Crystal record: Ag2HBr (P4/nmm)

Ag2HBr was derived from Ag2ClBr (P21/m; itself made from AgCl by substitution) by replacing Cl by H.

The geometry is from PBE (Quantum ESPRESSO, 50 Ry cutoff) under symmetry constraints. Single-point runs followed with the hybrid HSE06@PBE (GPAW). Values from the machine-learned potential PET-MAD-S 1.6 follow a separate relaxation.

Computing times, on virtual CPUs of a shared server
Method | k-points | One run
PBE (Quantum ESPRESSO) | 7×7×3 | 2 min on 2 CPUs
HSE06@PBE (GPAW) | 4×4×2 | not given
PET-MAD-S 1.6 | n/a | under 1 s on 1 CPU
One run is the wall time to compute the 8-atom cell from scratch, at fixed geometry with those k-points, plus any analysis of its bands, orbitals and charges, which differs between methods.

An atom moved by 1.6 Å as the cell relaxed, so its bonds may not be those that it was built with. A machine-learned potential finds that this structure, once disturbed, distorts and gains at least 91 meV per atom. The HSE06@PBE k-mesh misses a band edge, which was reached by a step of 0.10 eV along the PBE bands. The formation energy's elemental references include the Br2 molecule. In PBE, the conduction edge lies off the points of symmetry and was only roughly located, which at times puts the electron mass 10% or more off.

The crystal is tetragonal, P4/nmm (No. 129, origin choice 1), with a = 3.721 Å, c = 11.436 Å. Its sites are H 2c (0, 1/2, 0.0751); Br 2c (1/2, 0, 0.3358); Ag 2c (1/2, 0, 0.0823), 2c (0, 1/2, 0.2278).

Property | PBE | HSE06@PBE | PET-MAD-S 1.6
Band gap (eV) | 1.20 | 1.95 | n/a
Formation energy (eV/atom) | −0.009 | n/a | −0.062
Volume per atom (Å³) | 19.79 | n/a | 17.95
Harmonic-mean electron mass (m_e) | 0.524 | n/a | n/a

In PBE the gap is indirect; the valence edge is mainly Br p and Ag d; the conduction edge is mainly Ag s and Br p. mBJ in the program VASP has no result, as it failed a test of convergence.

At 0 K, PBE finds it unstable, with imaginary vibration at the zone centre (down to 408i cm⁻¹).